Relaxed structures: TiCoAl5

In TiCoAl5, a fraction x of the Ti atoms was replaced by Ni. Every composition used one cell of 14 atoms with 2 of these sites, and the atoms and the lattice relaxed.

TiNiCo2Al10 (I4/mmm), unstable to distortion according to a learned potential, relaxed in PBEsol (VASP):
{"group": "I4/mmm", "cell": {"a": 5.705, "c": 12.609}, "sites": [["Al", "4c", 0, 0.5, 0], ["Al", "16m", 0.2493, 0.2493, 0.3534], ["Co", "4e", 0, 0, 0.2435], ["Ni", "2a", 0, 0, 0], ["Ti", "2b", 0, 0, 0.5]]}

NiCoAl5 (P4/mmm), relaxed in r2SCAN (VASP):
{"group": "P4/mmm", "cell": {"a": 4.01, "c": 6.109}, "sites": [["Al", "1c", 0.5, 0.5, 0], ["Al", "4i", 0, 0.5, 0.2858], ["Co", "1b", 0, 0, 0.5], ["Ni", "1a", 0, 0, 0]]}

NiCoAl5 (P4/mmm), relaxed in PBEsol (VASP):
{"group": "P4/mmm", "cell": {"a": 4.002, "c": 6.15}, "sites": [["Al", "1c", 0.5, 0.5, 0], ["Al", "4i", 0, 0.5, 0.2861], ["Co", "1b", 0, 0, 0.5], ["Ni", "1a", 0, 0, 0]]}
